Relaxed structures: Sn3Ge7

In Sn3Ge7, every Sn atom was replaced by Si or Pb. Each began in the structure of Sn3Ge7, and the atoms and the lattice relaxed within its symmetry.

Sn3Ge7 (I-4m2), relaxed in PBEsol (VASP):
{"group": "I-4m2", "cell": {"a": 4.189, "c": 29.896}, "sites": [["Ge", "2b", 0, 0, 0.5], ["Ge", "4e", 0, 0, 0.0917], ["Ge", "4f", 0, 0.5, 0.1374], ["Ge", "4f", 0, 0.5, 0.5458], ["Sn", "2d", 0, 0.5, 0.75], ["Sn", "4e", 0, 0, 0.3099]]}

Si3Ge7 (I-4m2), relaxed in PBEsol (VASP):
{"group": "I-4m2", "cell": {"a": 3.956, "c": 27.955}, "sites": [["Ge", "2b", 0, 0, 0.5], ["Ge", "4e", 0, 0, 0.1023], ["Ge", "4f", 0, 0.5, 0.1536], ["Ge", "4f", 0, 0.5, 0.5512], ["Si", "2d", 0, 0.5, 0.75], ["Si", "4e", 0, 0, 0.2973]]}

Pb3Ge7 (I-4m2), unstable to distortion according to a learned potential, relaxed in PBEsol (VASP):
{"group": "I-4m2", "cell": {"a": 3.944, "c": 35.489}, "sites": [["Ge", "2a", 0, 0, 0], ["Ge", "4e", 0, 0, 0.418], ["Ge", "4f", 0, 0.5, 0.0407], ["Ge", "4f", 0, 0.5, 0.6224], ["Pb", "2c", 0, 0.5, 0.25], ["Pb", "4e", 0, 0, 0.1775]]}

Pb3Ge7 (I-4m2), held on the lattice of Sn3Ge7, relaxed in r2SCAN (VASP):
{"group": "I-4m2", "cell": {"a": 4.199, "c": 29.932}, "sites": [["Ge", "2a", 0, 0, 0], ["Ge", "4e", 0, 0, 0.4134], ["Ge", "4f", 0, 0.5, 0.0432], ["Ge", "4f", 0, 0.5, 0.6299], ["Pb", "2c", 0, 0.5, 0.25], ["Pb", "4e", 0, 0, 0.1839]]}

Pb3Ge7 (I-4m2), held on the lattice of Sn3Ge7, relaxed in PBEsol (VASP):
{"group": "I-4m2", "cell": {"a": 4.189, "c": 29.896}, "sites": [["Ge", "2a", 0, 0, 0], ["Ge", "4e", 0, 0, 0.4138], ["Ge", "4f", 0, 0.5, 0.043], ["Ge", "4f", 0, 0.5, 0.6294], ["Pb", "2c", 0, 0.5, 0.25], ["Pb", "4e", 0, 0, 0.1835]]}
